Relaxed structures: NaAgN2O4

One point defect at a time was put into NaAgN2O4: N vacancy (site 2 of 2); O vacancy (3-fold site). The perfect cell has 32 atoms. Its lattice was held, and the atoms relaxed.

NaAgN2O4 (Fdd2), relaxed in r2SCAN (VASP):
{"group": "Fdd2", "cell": {"a": 7.417, "b": 11.022, "c": 10.589}, "sites": [["Ag", "8a", 0, 0, 0.5041], ["N", "8a", 0, 0, 0.2334], ["N", "8a", 0, 0, 0.712], ["Na", "8a", 0, 0, 0.989], ["O", "16b", 0.0292, 0.4051, 0.2754], ["O", "16b", 0.0376, 0.0925, 0.2989]]}

A neutral N vacancy (site 2 of 2) in NaAgN2O4 (Fdd2), 32-atom cell, spin-polarized, relaxed in r2SCAN (VASP):
31
Lattice="0 -5.5108 -5.2944 0 -5.5108 5.2944 -7.4167 0 0" pbc="T T T"
Na -0.004 -5.507 -5.174
O -3.693 -5.985 -3.343
O -0.249 -6.548 -2.894
O -7.193 -4.467 -2.895
Ag -5.352 -8.04 -2.724
Ag -2.093 -2.984 -2.704
Na -1.789 -8.304 -2.545
O -3.829 -4.949 -2.501
Na -5.565 -2.79 -2.549
N -0.008 -5.508 -2.224
O -5.196 -7.318 -0.583
O -2.145 -3.71 -0.535
O -1.647 -1.651 -0.459
O -5.722 -9.369 -0.445
O -1.682 -9.346 -0.265
O -2.104 -7.251 -0.266
O -5.784 -1.689 -0.281
O -5.351 -3.78 -0.248
Na -3.713 -5.495 -0.06
Ag -7.41 -5.515 -0.029
N -5.463 -8.309 0.175
N -1.857 -2.704 0.192
N -1.913 -8.299 0.406
N -5.569 -2.727 0.408
O -7.123 -6.553 2.122
O -0.255 -4.513 2.136
O -3.959 -6.527 2.254
O -3.461 -4.449 2.267
N -7.391 -5.537 2.821
N -3.708 -5.493 2.927
Ag -3.721 -5.564 5.1

A neutral N vacancy (site 2 of 2) in NaAgN2O4 (Fdd2), 32-atom cell, spin-polarized, relaxed in PBEsol (VASP):
31
Lattice="0 -5.5379 -5.246 0 -5.5379 5.246 -7.6932 0 0" pbc="T T T"
Na -7.676 -5.535 -5.159
O -3.889 -5.94 -3.347
O -7.351 -4.559 -2.871
O -0.314 -6.592 -2.829
Ag -5.365 -7.97 -2.746
Ag -2.374 -3.097 -2.688
Na -1.787 -8.403 -2.486
O -3.992 -4.889 -2.509
Na -5.782 -2.813 -2.534
N -0.008 -5.554 -2.187
O -5.261 -7.391 -0.657
O -2.333 -3.652 -0.57
O -5.935 -9.405 -0.481
O -1.733 -1.612 -0.436
O -5.994 -1.714 -0.257
O -1.724 -9.399 -0.193
O -2.193 -7.307 -0.166
O -5.551 -3.81 -0.165
Ag -0.048 -5.48 -0.077
Na -3.842 -5.508 -0.041
N -5.62 -8.351 0.115
N -1.967 -2.674 0.177
N -2.002 -8.367 0.485
N -5.74 -2.73 0.454
O -7.232 -6.573 2.041
O -0.421 -4.657 2.017
O -4.111 -6.548 2.273
O -3.571 -4.475 2.304
N -7.664 -5.612 2.721
N -3.848 -5.519 2.951
Ag -3.909 -5.59 5.053

A neutral O vacancy (3-fold site) in NaAgN2O4 (Fdd2), 32-atom cell, spin-polarized, relaxed in r2SCAN (VASP):
31
Lattice="0 -5.5108 -5.2944 0 -5.5108 5.2944 -7.4167 0 0" pbc="T T T"
Na -0.054 -5.557 -5.125
O -3.428 -6.503 -3.311
O -3.979 -4.46 -3.217
O -0.23 -6.524 -2.877
O -7.197 -4.436 -2.844
N -3.704 -5.508 -2.574
Na -1.797 -8.257 -2.511
Na -5.516 -2.697 -2.546
N -7.381 -5.502 -2.194
O -5.14 -7.374 -0.574
O -2.162 -3.833 -0.454
O -1.653 -1.78 -0.512
O -5.991 -9.305 -0.449
O -2.034 -7.237 -0.268
O -5.261 -3.807 -0.313
O -1.7 -9.344 -0.226
O -5.725 -1.728 -0.155
Na -3.709 -5.597 -0.051
Ag -7.37 -5.553 0.002
N -5.62 -8.275 0.175
N -1.893 -2.798 0.21
N -1.873 -8.28 0.426
N -5.506 -2.819 0.438
O -7.141 -6.538 2.181
O -3.963 -6.113 2.243
O -0.345 -4.52 2.163
Ag -1.844 -8.214 2.629
Ag -5.304 -3.144 2.624
N -0.062 -5.53 2.866
N -3.895 -5.109 3.006
Ag -3.704 -5.53 5.117

A neutral O vacancy (3-fold site) in NaAgN2O4 (Fdd2), 32-atom cell, spin-polarized, relaxed in PBEsol (VASP):
31
Lattice="0 -5.5379 -5.246 0 -5.5379 5.246 -7.6932 0 0" pbc="T T T"
Na -0.028 -5.575 -5.086
O -3.467 -6.438 -3.384
O -4.22 -4.461 -3.213
O -0.322 -6.475 -2.835
O -7.456 -4.413 -2.709
N -3.847 -5.494 -2.612
Na -1.874 -8.235 -2.505
Na -5.737 -2.686 -2.505
N 0 -5.497 -2.112
O -5.108 -7.561 -0.6
O -1.656 -1.845 -0.595
O -6.39 -9.237 -0.498
O -2.275 -3.867 -0.466
O -5.393 -3.827 -0.291
O -1.796 -9.419 -0.174
O -2.096 -7.299 -0.23
Na -3.846 -5.647 -0.093
Ag -0.033 -5.674 0
O -5.928 -1.773 0.001
N -5.827 -8.3 0.131
N -1.956 -2.832 0.161
N -1.937 -8.345 0.466
N -5.659 -2.892 0.516
O -7.289 -6.473 2.096
O -0.546 -4.587 2.134
O -4.137 -6.076 2.229
Ag -1.84 -8.213 2.575
Ag -5.425 -3.294 2.618
N -0.06 -5.526 2.81
N -4.17 -5.137 3.067
Ag -3.769 -5.622 5.039
